Relaxed structures: PbSn5O6

Biaxial strain was applied to PbSn5O6 in the (001) plane. Positive strain is tensile. The atoms and the rest of the lattice relaxed, so that the only stress is the imposed one.

PbSn5O6 (P4mm), -1.5% biaxial strain in the (001) plane, relaxed in rev-vdW-DF2 (VASP):
{"group": "P4mm", "cell": {"a": 3.813, "c": 14.942}, "sites": [["O", "2c", 0, 0.5, 0.3251], ["O", "2c", 0, 0.5, 0.672], ["O", "2c", 0, 0.5, 0.9981], ["Pb", "1a", 0, 0, 0.4124], ["Sn", "1a", 0, 0, 0.0785], ["Sn", "1a", 0, 0, 0.7525], ["Sn", "1b", 0.5, 0.5, 0.2491], ["Sn", "1b", 0.5, 0.5, 0.5955], ["Sn", "1b", 0.5, 0.5, 0.9216]]}

PbSn5O6 (P4mm), +1.5% biaxial strain in the (001) plane, relaxed in rev-vdW-DF2 (VASP):
{"group": "P4mm", "cell": {"a": 3.929, "c": 14.506}, "sites": [["O", "2c", 0, 0.5, 0.326], ["O", "2c", 0, 0.5, 0.6709], ["O", "2c", 0, 0.5, 0.9982], ["Pb", "1a", 0, 0, 0.413], ["Sn", "1a", 0, 0, 0.0782], ["Sn", "1a", 0, 0, 0.7511], ["Sn", "1b", 0.5, 0.5, 0.2504], ["Sn", "1b", 0.5, 0.5, 0.5949], ["Sn", "1b", 0.5, 0.5, 0.9222]]}

PbSn5O6 (P4mm), +3% biaxial strain in the (001) plane, relaxed in rev-vdW-DF2 (VASP):
{"group": "P4mm", "cell": {"a": 3.987, "c": 14.288}, "sites": [["O", "2c", 0, 0.5, 0.3266], ["O", "2c", 0, 0.5, 0.6704], ["O", "2c", 0, 0.5, 0.9981], ["Pb", "1a", 0, 0, 0.4133], ["Sn", "1a", 0, 0, 0.0779], ["Sn", "1a", 0, 0, 0.7503], ["Sn", "1b", 0.5, 0.5, 0.2513], ["Sn", "1b", 0.5, 0.5, 0.5947], ["Sn", "1b", 0.5, 0.5, 0.9224]]}

PbSn5O6 (P4mm), +3% biaxial strain in the (001) plane, other dimensions held, relaxed in rev-vdW-DF2 (VASP):
{"group": "P4mm", "cell": {"a": 3.987, "c": 14.719}, "sites": [["O", "2c", 0, 0.5, 0.3257], ["O", "2c", 0, 0.5, 0.6715], ["O", "2c", 0, 0.5, 0.9982], ["Pb", "1a", 0, 0, 0.41], ["Sn", "1a", 0, 0, 0.0759], ["Sn", "1a", 0, 0, 0.7493], ["Sn", "1b", 0.5, 0.5, 0.252], ["Sn", "1b", 0.5, 0.5, 0.5975], ["Sn", "1b", 0.5, 0.5, 0.9243]]}
